Relaxed structures: Ag10AlCd

Biaxial strain was applied to Ag10AlCd in the (010) plane. Positive strain is tensile. Indices refer to the conventional cell of the ordered crystal (C2/m). The atoms and the rest of the lattice relaxed, so that the only stress is the imposed one.

Ag10AlCd (C2/m), -0.75% biaxial strain in the (010) plane, relaxed in r2SCAN (VASP):
{"group": "C2/m", "cell": {"a": 9.59, "b": 8.835, "c": 4.96, "beta": 100.62}, "sites": [["Ag", "4g", 0, 0.163, 0], ["Ag", "4h", 0, 0.3289, 0.5], ["Ag", "4i", 0.2474, 0, 0.2588], ["Ag", "8j", 0.2456, 0.1649, 0.7498], ["Al", "2c", 0, 0, 0.5], ["Cd", "2b", 0, 0.5, 0]]}

Ag10AlCd (C2/m), -0.75% biaxial strain in the (010) plane, relaxed in PBEsol (VASP):
{"group": "C2/m", "cell": {"a": 9.463, "b": 8.739, "c": 4.907, "beta": 100.6}, "sites": [["Ag", "4g", 0, 0.1631, 0], ["Ag", "4h", 0, 0.3295, 0.5], ["Ag", "4i", 0.2475, 0, 0.2583], ["Ag", "8j", 0.2461, 0.1653, 0.7499], ["Al", "2c", 0, 0, 0.5], ["Cd", "2b", 0, 0.5, 0]]}

Ag10AlCd (C2/m), -1.5% biaxial strain in the (010) plane, relaxed in r2SCAN (VASP):
{"group": "C2/m", "cell": {"a": 9.517, "b": 8.907, "c": 4.922, "beta": 100.62}, "sites": [["Ag", "4g", 0, 0.1626, 0], ["Ag", "4h", 0, 0.3291, 0.5], ["Ag", "4i", 0.2475, 0, 0.2589], ["Ag", "8j", 0.2458, 0.1648, 0.7498], ["Al", "2c", 0, 0, 0.5], ["Cd", "2b", 0, 0.5, 0]]}

Ag10AlCd (C2/m), -1.5% biaxial strain in the (010) plane, relaxed in PBEsol (VASP):
{"group": "C2/m", "cell": {"a": 9.391, "b": 8.812, "c": 4.87, "beta": 100.6}, "sites": [["Ag", "4g", 0, 0.1627, 0], ["Ag", "4h", 0, 0.3297, 0.5], ["Ag", "4i", 0.2476, 0, 0.2585], ["Ag", "8j", 0.2463, 0.1653, 0.7499], ["Al", "2c", 0, 0, 0.5], ["Cd", "2b", 0, 0.5, 0]]}

Ag10AlCd (C2/m), -2.25% biaxial strain in the (010) plane, relaxed in r2SCAN (VASP):
{"group": "C2/m", "cell": {"a": 9.445, "b": 9.007, "c": 4.885, "beta": 100.62}, "sites": [["Ag", "4g", 0, 0.1622, 0], ["Ag", "4h", 0, 0.3291, 0.5], ["Ag", "4i", 0.2476, 0, 0.2591], ["Ag", "8j", 0.2461, 0.1646, 0.7499], ["Al", "2c", 0, 0, 0.5], ["Cd", "2b", 0, 0.5, 0]]}

Ag10AlCd (C2/m), -2.25% biaxial strain in the (010) plane, relaxed in PBEsol (VASP):
{"group": "C2/m", "cell": {"a": 9.32, "b": 8.912, "c": 4.833, "beta": 100.6}, "sites": [["Ag", "4g", 0, 0.1624, 0], ["Ag", "4h", 0, 0.3298, 0.5], ["Ag", "4i", 0.2476, 0, 0.2588], ["Ag", "8j", 0.2466, 0.1652, 0.75], ["Al", "2c", 0, 0, 0.5], ["Cd", "2b", 0, 0.5, 0]]}

Ag10AlCd (C2/m), -2.25% biaxial strain in the (010) plane, other dimensions held, relaxed in r2SCAN (VASP):
{"group": "C2/m", "cell": {"a": 9.445, "b": 8.764, "c": 4.885, "beta": 100.62}, "sites": [["Ag", "4g", 0, 0.1629, 0], ["Ag", "4h", 0, 0.3292, 0.5], ["Ag", "4i", 0.2476, 0, 0.2584], ["Ag", "8j", 0.2459, 0.1649, 0.7498], ["Al", "2c", 0, 0, 0.5], ["Cd", "2b", 0, 0.5, 0]]}

Ag10AlCd (C2/m), -2.25% biaxial strain in the (010) plane, other dimensions held, relaxed in PBEsol (VASP):
{"group": "C2/m", "cell": {"a": 9.32, "b": 8.669, "c": 4.833, "beta": 100.6}, "sites": [["Ag", "4g", 0, 0.163, 0], ["Ag", "4h", 0, 0.3297, 0.5], ["Ag", "4i", 0.2476, 0, 0.2581], ["Ag", "8j", 0.2464, 0.1653, 0.7499], ["Al", "2c", 0, 0, 0.5], ["Cd", "2b", 0, 0.5, 0]]}
